Relaxed structures: Mg2NiAg

One point defect at a time was put into Mg2NiAg: Mg vacancy; Ni vacancy; Ag vacancy. The perfect cell has 32 atoms. Its lattice was held, and the atoms relaxed.

Mg2NiAg (Fm-3m), relaxed in MS-PBEl (VASP):
{"group": "Fm-3m", "cell": {"a": 6.357}, "sites": [["Ag", "4b", 0, 0, 0.5], ["Mg", "8c", 0.25, 0.25, 0.25], ["Ni", "4a", 0, 0, 0]]}

A neutral Mg vacancy in Mg2NiAg (Fm-3m), 32-atom cell, relaxed in r2SCAN (our DFT code):
{"group": "F-43m", "cell": {"a": 12.66}, "sites": [["Ag", "16e", 0.1119, 0.1119, 0.8881], ["Ag", "16e", 0.1262, 0.1262, 0.3738], ["Mg", "4b", 0, 0, 0.5], ["Mg", "4c", 0.25, 0.25, 0.25], ["Mg", "4d", 0.25, 0.25, 0.75], ["Mg", "24f", 0, 0, 0.2529], ["Mg", "24g", 0.0045, 0.25, 0.75], ["Ni", "16e", 0.1231, 0.1231, 0.6231], ["Ni", "16e", 0.1247, 0.1247, 0.1247]]}

A neutral Mg vacancy in Mg2NiAg (Fm-3m), 32-atom cell, relaxed in PBEsol (VASP):
{"group": "F-43m", "cell": {"a": 12.61}, "sites": [["Ag", "16e", 0.1091, 0.1091, 0.8909], ["Ag", "16e", 0.1264, 0.1264, 0.3736], ["Mg", "4b", 0, 0, 0.5], ["Mg", "4c", 0.25, 0.25, 0.25], ["Mg", "4d", 0.25, 0.25, 0.75], ["Mg", "24f", 0, 0, 0.2537], ["Mg", "24g", 0.0053, 0.25, 0.75], ["Ni", "16e", 0.1227, 0.1227, 0.6227], ["Ni", "16e", 0.124, 0.124, 0.124]]}

A neutral Mg vacancy in Mg2NiAg (Fm-3m), 32-atom cell, relaxed in LDA (our DFT code):
{"group": "F-43m", "cell": {"a": 12.428}, "sites": [["Ag", "16e", 0.1092, 0.1092, 0.8908], ["Ag", "16e", 0.1264, 0.1264, 0.3736], ["Mg", "4b", 0, 0, 0.5], ["Mg", "4c", 0.25, 0.25, 0.25], ["Mg", "4d", 0.25, 0.25, 0.75], ["Mg", "24f", 0, 0, 0.2535], ["Mg", "24g", 0.0055, 0.25, 0.75], ["Ni", "16e", 0.1227, 0.1227, 0.6227], ["Ni", "16e", 0.124, 0.124, 0.124]]}

A neutral Mg vacancy in Mg2NiAg (Fm-3m), 32-atom cell, relaxed in MS-PBEl (VASP):
{"group": "F-43m", "cell": {"a": 12.713}, "sites": [["Ag", "16e", 0.1133, 0.1133, 0.8867], ["Ag", "16e", 0.1259, 0.1259, 0.3741], ["Mg", "4b", 0, 0, 0.5], ["Mg", "4c", 0.25, 0.25, 0.25], ["Mg", "4d", 0.25, 0.25, 0.75], ["Mg", "24f", 0, 0, 0.2522], ["Mg", "24g", 0.0038, 0.25, 0.75], ["Ni", "16e", 0.1231, 0.1231, 0.6231], ["Ni", "16e", 0.1239, 0.1239, 0.1239]]}

A neutral Ni vacancy in Mg2NiAg (Fm-3m), 32-atom cell, relaxed in r2SCAN (our DFT code):
{"group": "Fm-3m", "cell": {"a": 12.66}, "sites": [["Ag", "8c", 0.25, 0.25, 0.25], ["Ag", "24e", 0, 0, 0.2541], ["Mg", "32f", 0.1254, 0.1254, 0.3746], ["Mg", "32f", 0.1254, 0.1254, 0.1254], ["Ni", "4b", 0, 0, 0.5], ["Ni", "24d", 0, 0.25, 0.25]]}

A neutral Ni vacancy in Mg2NiAg (Fm-3m), 32-atom cell, relaxed in PBEsol (VASP):
{"group": "Fm-3m", "cell": {"a": 12.61}, "sites": [["Ag", "8c", 0.25, 0.25, 0.25], ["Ag", "24e", 0, 0, 0.2545], ["Mg", "32f", 0.125, 0.125, 0.125], ["Mg", "32f", 0.1255, 0.1255, 0.3745], ["Ni", "4b", 0, 0, 0.5], ["Ni", "24d", 0, 0.25, 0.25]]}

A neutral Ni vacancy in Mg2NiAg (Fm-3m), 32-atom cell, relaxed in LDA (our DFT code):
{"group": "Fm-3m", "cell": {"a": 12.428}, "sites": [["Ag", "8c", 0.25, 0.25, 0.25], ["Ag", "24e", 0, 0, 0.2545], ["Mg", "32f", 0.1251, 0.1251, 0.1251], ["Mg", "32f", 0.1255, 0.1255, 0.3745], ["Ni", "4b", 0, 0, 0.5], ["Ni", "24d", 0, 0.25, 0.25]]}

A neutral Ni vacancy in Mg2NiAg (Fm-3m), 32-atom cell, relaxed in MS-PBEl (VASP):
{"group": "Fm-3m", "cell": {"a": 12.713}, "sites": [["Ag", "8c", 0.25, 0.25, 0.25], ["Ag", "24e", 0, 0, 0.2547], ["Mg", "32f", 0.1252, 0.1252, 0.1252], ["Mg", "32f", 0.1255, 0.1255, 0.3745], ["Ni", "4b", 0, 0, 0.5], ["Ni", "24d", 0, 0.25, 0.25]]}

A neutral Ag vacancy in Mg2NiAg (Fm-3m), 32-atom cell, relaxed in r2SCAN (our DFT code):
{"group": "Fm-3m", "cell": {"a": 12.66}, "sites": [["Ag", "4a", 0, 0, 0], ["Ag", "24d", 0, 0.25, 0.25], ["Mg", "32f", 0.1199, 0.1199, 0.3801], ["Mg", "32f", 0.1261, 0.1261, 0.1261], ["Ni", "8c", 0.25, 0.25, 0.25], ["Ni", "24e", 0, 0, 0.2433]]}

A neutral Ag vacancy in Mg2NiAg (Fm-3m), 32-atom cell, relaxed in PBEsol (VASP):
{"group": "Fm-3m", "cell": {"a": 12.61}, "sites": [["Ag", "4a", 0, 0, 0], ["Ag", "24d", 0, 0.25, 0.25], ["Mg", "32f", 0.1199, 0.1199, 0.3801], ["Mg", "32f", 0.1261, 0.1261, 0.1261], ["Ni", "8c", 0.25, 0.25, 0.25], ["Ni", "24e", 0, 0, 0.2432]]}

A neutral Ag vacancy in Mg2NiAg (Fm-3m), 32-atom cell, relaxed in LDA (our DFT code):
{"group": "Fm-3m", "cell": {"a": 12.428}, "sites": [["Ag", "4a", 0, 0, 0], ["Ag", "24d", 0, 0.25, 0.25], ["Mg", "32f", 0.1199, 0.1199, 0.3801], ["Mg", "32f", 0.1262, 0.1262, 0.1262], ["Ni", "8c", 0.25, 0.25, 0.25], ["Ni", "24e", 0, 0, 0.2431]]}

A neutral Ag vacancy in Mg2NiAg (Fm-3m), 32-atom cell, relaxed in MS-PBEl (VASP):
{"group": "Fm-3m", "cell": {"a": 12.713}, "sites": [["Ag", "4a", 0, 0, 0], ["Ag", "24d", 0, 0.25, 0.25], ["Mg", "32f", 0.1203, 0.1203, 0.3797], ["Mg", "32f", 0.126, 0.126, 0.126], ["Ni", "8c", 0.25, 0.25, 0.25], ["Ni", "24e", 0, 0, 0.2439]]}
